Computed properties of MgPb4S4Se (Imm2)

The starting structure is that of PbS (Fm-3m), with 1/5 of the S replaced by Se and 1/5 of the Pb replaced by Mg in one ordered arrangement.

HSE06: hybrid DFT (our DFT code), gave the structure
r2SCAN: meta-GGA DFT (our DFT code), relaxed for itself

Computing times, on virtual CPUs of a shared AMD EPYC server
Method | k-points | One run
HSE06 (our DFT code) | 6×6×6 | 77 s on 8 CPUs
r2SCAN (our DFT code) | 6×6×6 | 2.8 min on 1 CPU
TPSS (VASP) | 6×6×6 | not given
TASK (VASP) | 6×6×6 | not given
DD-RSH-CAM (our DFT code) | 3×3×3 | 88 s on 1 CPU
One run is the wall time to compute the 10-atom cell from scratch, at fixed geometry with those k-points, plus any analysis of its bands, orbitals and charges, which differs between methods. One run of DD-RSH-CAM (our DFT code) leaves out the run for its permittivity.

Spin-orbit coupling is left out of the properties listed below, though the crystal holds Pb. The formation energy's elemental references include the S8 molecule.

The crystal is orthorhombic (Imm2). Its primitive cell in JSON:
{"lattice_angstrom": [[-4.0919, 0.0, 0.0], [0.0, 5.9475, 0.0], [2.0459, -2.9737, -10.4841]], "species": ["Mg", "S", "S", "S", "S", "Se", "Pb", "Pb", "Pb", "Pb"], "fractional": [[0.1947, 0.1947, 0.3894], [0.9977, 0.4977, 0.9954], [0.6155, 0.1155, 0.2309], [0.1998, 0.6998, 0.3997], [0.4052, 0.9052, 0.8105], [0.7849, 0.2849, 0.5698], [0.0016, 0.0016, 0.0032], [0.6042, 0.6042, 0.2083], [0.7964, 0.7964, 0.5928], [0.4, 0.4, 0.8]]}

At 0 K, PBEsol in our DFT code finds it unstable, with imaginary vibration at the zone centre (down to 112i cm⁻¹).

Property | Method and value
Band gap (eV) | HSE06 gives 0.90, r2SCAN gives 0.73
Formation energy (eV/atom) | HSE06 gives −0.723, r2SCAN gives −0.830
Volume per atom (Å³) | HSE06 gives 25.51, r2SCAN gives 25.60
Harmonic-mean electron mass (m_e) | r2SCAN gives 0.234

In HSE06 the gap is indirect. TASK in the program VASP disagrees on the band gap, giving 1.47 eV. PBEsol in our DFT code disagrees on the band gap, giving 0.33 eV.